Crystal record: Co3IrIn8 (P422)

This crystal was built from IrIn2 (I4/mcm) by replacing 75% of the Ir by Co in an ordered pattern.

PBEsol: plane-wave DFT (VASP), gave the structure
MACE-MPA-0: machine-learned potential, relaxed for itself

Computing times, on virtual CPUs of a shared Intel Xeon server
Method | k-points | One run
PBEsol (VASP) | 6×5×5 | 3.5 min on 2 CPUs
MACE-MPA-0 | n/a | under 1 s on 1 CPU
One run is the wall time to compute the 12-atom cell from scratch, at fixed geometry with those k-points, plus any analysis of its bands, orbitals and charges, which differs between methods.

The properties listed below are for a state with no moment on Co. The density of states is a broadened average over interpolated bands, and can be 20% or more from the value at the Fermi level itself.

The crystal is tetragonal, P422 (No. 89), with a = 6.289 Å, c = 5.636 Å. Its sites are In 8p (0.314, 0.195, 0.254); Co 1b (0, 0, 1/2), 1c (1/2, 1/2, 0), 1d (1/2, 1/2, 1/2); Ir 1a (0, 0, 0).

Property | Method and value
Formation energy (eV/atom) | PBEsol gives −0.054, MACE-MPA-0 gives −0.053
Volume per atom (Å³) | PBEsol gives 18.58, MACE-MPA-0 gives 19.42
Bulk modulus (GPa) | MACE-MPA-0 gives 70
Density of states within 0.4 eV of E_F (states/eV per atom) | PBEsol gives 0.70

It has no band gap in PBEsol, and the states at the Fermi level are mainly Co d.

At 0 K, MACE-MPA-0 finds no imaginary vibration at the zone centre. Its PBEsol energy of mixing from IrIn2 and CoIn2 in the I4/mcm structure is +4 meV/atom.